Relaxed structures: IrAsTe

A uniaxial stress strained IrAsTe along [010]. Positive strain is tensile. The atoms and the rest of the lattice relaxed, so that the only stress is the imposed one.

IrAsTe (Pca21), relaxed in PBEsol (VASP):
{"group": "Pca2_1", "cell": {"a": 6.17, "b": 6.177, "c": 6.17}, "sites": [["As", "4a", 0.1265, 0.881, 0.1308], ["Ir", "4a", 0.0109, 0.7642, 0.5], ["Te", "4a", 0.1191, 0.3649, 0.385]]}

IrAsTe (Pca21), -0.75% uniaxial strain along [010], relaxed in HSE06 (VASP):
{"group": "Pca2_1", "cell": {"a": 6.174, "b": 6.128, "c": 6.174}, "sites": [["As", "4a", 0.1255, 0.8789, 0.1296], ["Ir", "4a", 0.0103, 0.7635, 0.5003], ["Te", "4a", 0.1181, 0.3629, 0.3859]]}

IrAsTe (Pca21), -0.75% uniaxial strain along [010], relaxed in PBEsol (VASP):
{"group": "Pca2_1", "cell": {"a": 6.179, "b": 6.131, "c": 6.179}, "sites": [["As", "4a", 0.1269, 0.8802, 0.1311], ["Ir", "4a", 0.0109, 0.764, 0.5], ["Te", "4a", 0.1196, 0.3643, 0.3847]]}

IrAsTe (Pca21), -0.75% uniaxial strain along [010], relaxed in r2SCAN (VASP):
{"group": "Pca2_1", "cell": {"a": 6.214, "b": 6.168, "c": 6.214}, "sites": [["As", "4a", 0.1256, 0.8792, 0.1298], ["Ir", "4a", 0.0107, 0.7641, 0.5004], ["Te", "4a", 0.1187, 0.3634, 0.3856]]}

IrAsTe (Pca21), -1.5% uniaxial strain along [010], relaxed in HSE06 (VASP):
{"group": "Pca2_1", "cell": {"a": 6.182, "b": 6.081, "c": 6.183}, "sites": [["As", "4a", 0.1259, 0.8781, 0.1299], ["Ir", "4a", 0.0103, 0.7632, 0.5004], ["Te", "4a", 0.1187, 0.3623, 0.3856]]}

IrAsTe (Pca21), -1.5% uniaxial strain along [010], relaxed in PBEsol (VASP):
{"group": "Pca2_1", "cell": {"a": 6.188, "b": 6.084, "c": 6.188}, "sites": [["As", "4a", 0.1273, 0.8793, 0.1314], ["Ir", "4a", 0.0109, 0.7638, 0.5001], ["Te", "4a", 0.1201, 0.3636, 0.3843]]}

IrAsTe (Pca21), -1.5% uniaxial strain along [010], relaxed in r2SCAN (VASP):
{"group": "Pca2_1", "cell": {"a": 6.222, "b": 6.122, "c": 6.222}, "sites": [["As", "4a", 0.126, 0.8784, 0.1301], ["Ir", "4a", 0.0106, 0.7638, 0.5005], ["Te", "4a", 0.1192, 0.3629, 0.3853]]}

IrAsTe (Pca21), -2.25% uniaxial strain along [010], relaxed in HSE06 (VASP):
{"group": "Pca2_1", "cell": {"a": 6.19, "b": 6.035, "c": 6.192}, "sites": [["As", "4a", 0.1263, 0.8772, 0.1302], ["Ir", "4a", 0.0103, 0.763, 0.5004], ["Te", "4a", 0.1192, 0.3616, 0.3852]]}

IrAsTe (Pca21), -2.25% uniaxial strain along [010], relaxed in PBEsol (VASP):
{"group": "Pca2_1", "cell": {"a": 6.197, "b": 6.038, "c": 6.198}, "sites": [["As", "4a", 0.1277, 0.8783, 0.1317], ["Ir", "4a", 0.0109, 0.7636, 0.5002], ["Te", "4a", 0.1207, 0.3628, 0.384]]}

IrAsTe (Pca21), -2.25% uniaxial strain along [010], relaxed in r2SCAN (VASP):
{"group": "Pca2_1", "cell": {"a": 6.23, "b": 6.075, "c": 6.231}, "sites": [["As", "4a", 0.1263, 0.8775, 0.1303], ["Ir", "4a", 0.0106, 0.7635, 0.5005], ["Te", "4a", 0.1197, 0.3623, 0.385]]}

IrAsTe (Pca21), -2.25% uniaxial strain along [010], other dimensions held, relaxed in HSE06 (VASP):
{"group": "Pca2_1", "cell": {"a": 6.166, "b": 6.035, "c": 6.166}, "sites": [["As", "4a", 0.1262, 0.8775, 0.1301], ["Ir", "4a", 0.0103, 0.763, 0.5004], ["Te", "4a", 0.119, 0.362, 0.3853]]}

IrAsTe (Pca21), -2.25% uniaxial strain along [010], other dimensions held, relaxed in PBEsol (VASP):
{"group": "Pca2_1", "cell": {"a": 6.17, "b": 6.038, "c": 6.17}, "sites": [["As", "4a", 0.1276, 0.8787, 0.1316], ["Ir", "4a", 0.0109, 0.7635, 0.5001], ["Te", "4a", 0.1205, 0.3632, 0.3841]]}

IrAsTe (Pca21), -2.25% uniaxial strain along [010], other dimensions held, relaxed in r2SCAN (VASP):
{"group": "Pca2_1", "cell": {"a": 6.206, "b": 6.075, "c": 6.206}, "sites": [["As", "4a", 0.1263, 0.8778, 0.1303], ["Ir", "4a", 0.0106, 0.7635, 0.5005], ["Te", "4a", 0.1195, 0.3626, 0.385]]}
